Relaxed structures: FeIr3

In FeIr3, every Fe atom was replaced by Mn, Co or Ru. Each began in the structure of FeIr3, and the atoms and the lattice relaxed within its symmetry.

FeIr3 (started in P4/mmm), spin-polarized, relaxed in LDA (VASP):
{"group": "Pm-3m", "cell": {"a": 3.74}, "sites": [["Fe", "1a", 0, 0, 0], ["Ir", "3c", 0, 0.5, 0.5]]}

MnIr3 (P4/mmm), spin-polarized, not the ground state, relaxed in PBEsol (our DFT code):
{"group": "P4/mmm", "cell": {"a": 3.771, "c": 3.776}, "sites": [["Ir", "1c", 0.5, 0.5, 0], ["Ir", "2e", 0, 0.5, 0.5], ["Mn", "1a", 0, 0, 0]]}

CoIr3 (P4/mmm), spin-polarized, relaxed in PBEsol (our DFT code):
{"group": "P4/mmm", "cell": {"a": 3.75, "c": 3.754}, "sites": [["Co", "1a", 0, 0, 0], ["Ir", "1c", 0.5, 0.5, 0], ["Ir", "2e", 0, 0.5, 0.5]]}

CoIr3 (P4/mmm), spin-polarized, relaxed in r2SCAN (our DFT code):
{"group": "P4/mmm", "cell": {"a": 3.785, "c": 3.777}, "sites": [["Co", "1a", 0, 0, 0], ["Ir", "1c", 0.5, 0.5, 0], ["Ir", "2e", 0, 0.5, 0.5]]}

RuIr3 (Pm-3m), relaxed in BLYP (SIESTA):
{"group": "Pm-3m", "cell": {"a": 3.917}, "sites": [["Ir", "3c", 0, 0.5, 0.5], ["Ru", "1a", 0, 0, 0]]}

RuIr3 (P4/mmm), held on the lattice of FeIr3, relaxed in PBEsol (our DFT code):
{"group": "P4/mmm", "cell": {"a": 3.769, "c": 3.763}, "sites": [["Ir", "1c", 0.5, 0.5, 0], ["Ir", "2e", 0, 0.5, 0.5], ["Ru", "1a", 0, 0, 0]]}
